Relaxed structures: VAl5

Biaxial strain was applied to VAl5 in the (0001) plane. Positive strain is tensile. The atoms and the rest of the lattice relaxed, so that the only stress is the imposed one.

VAl5 (R-3c), -1% biaxial strain in the (0001) plane, relaxed in PBE (Quantum ESPRESSO):
{"group": "R-3c", "cell": {"a": 4.895, "c": 26.214}, "sites": [["Al", "12c", 0, 0, 0.1696], ["Al", "18e", 0, 0.3471, 0.25], ["V", "6b", 0, 0, 0]]}

VAl5 (R-3c), +1% biaxial strain in the (0001) plane, relaxed in PBE (Quantum ESPRESSO):
{"group": "R-3c", "cell": {"a": 4.994, "c": 25.973}, "sites": [["Al", "12c", 0, 0, 0.1703], ["Al", "18e", 0, 0.3534, 0.75], ["V", "6b", 0, 0, 0]]}

VAl5 (R-3c), +2% biaxial strain in the (0001) plane, relaxed in PBE (Quantum ESPRESSO):
{"group": "R-3c", "cell": {"a": 5.043, "c": 25.843}, "sites": [["Al", "12c", 0, 0, 0.1708], ["Al", "18e", 0, 0.3577, 0.25], ["V", "6b", 0, 0, 0]]}

VAl5 (R-3c), +2% biaxial strain in the (0001) plane, other dimensions held, relaxed in PBE (Quantum ESPRESSO):
{"group": "R-3c", "cell": {"a": 5.043, "c": 26.095}, "sites": [["Al", "12c", 0, 0, 0.1706], ["Al", "18e", 0, 0.3559, 0.25], ["V", "6b", 0, 0, 0]]}
